Trigonal Gd7RuI12 from first principles

The starting structure is a calculated one from the Open Quantum Materials Database.

How was it computed?
Structure relaxed by PBEsol in our DFT code. Relaxed separately: the machine-learned potential SevenNet-l3i5+D3(BJ).

Computing times, on virtual CPUs of a shared AMD EPYC server
Method | k-points | One run
PBEsol (our DFT code) | 3×3×3 | 66 s on 4 CPUs
r2SCAN (our DFT code) | 3×3×3 | 49 s on 6 CPUs
TASK (VASP) | 3×3×3 | not given
SevenNet-l3i5+D3(BJ) | n/a | under 1 s on 1 CPU
One run is the wall time to compute the 20-atom cell from scratch, at fixed geometry with those k-points, plus any analysis of its bands, orbitals and charges, which differs between methods.

PBEsol often misses the gap of magnetic compounds like this one. The formation energy's elemental references include the I2 molecule. PBEsol: Without U the 4f levels lie too near the Fermi level. Bulk Gd7RuI12 was computed with parallel spins. At its relaxed geometry under PBEsol, the lower of two antiparallel starts ends within 15 meV per magnetic atom, so the true order is left open.

Where are the atoms?
The crystal is trigonal (R-3). Its primitive cell in POSCAR format:
Gd7RuI12
1.0
7.734 -4.4652 -3.5519
-7.734 -4.4652 -3.5519
0 8.9305 -3.5519
Ru I Gd
1 12 7
Direct
0.5 0.5 0.5
0.2698 0.8204 0.4254
0.7302 0.1796 0.5746
0.8204 0.4254 0.2698
0.1796 0.5746 0.7302
0.4254 0.2698 0.8204
0.5746 0.7302 0.1796
0.0299 0.111 0.3462
0.9701 0.889 0.6538
0.111 0.3462 0.0299
0.889 0.6538 0.9701
0.3462 0.0299 0.111
0.6538 0.9701 0.889
0 0 0
0.5288 0.6003 0.805
0.4712 0.3997 0.195
0.6003 0.805 0.5288
0.3997 0.195 0.4712
0.805 0.5288 0.6003
0.195 0.4712 0.3997

What does the calculation predict?
Property | PBEsol | SevenNet-l3i5+D3(BJ)
Formation energy (eV/atom) | −1.460 | −1.520
Bulk modulus (GPa) | 12 | 22
Shear modulus (GPa) | 10 | 8

The hybrid CAM-B3LYP in our DFT code has no result, as its electronic state failed the program's own checks. The hybrid HSE06 in the program VASP has no result, as it failed a test of convergence.

What is known of its stability?
At 0 K, PBEsol finds no imaginary vibration at the zone centre, though r2SCAN in our DFT code finds it unstable, with imaginary vibration at the zone centre (down to 36i cm⁻¹).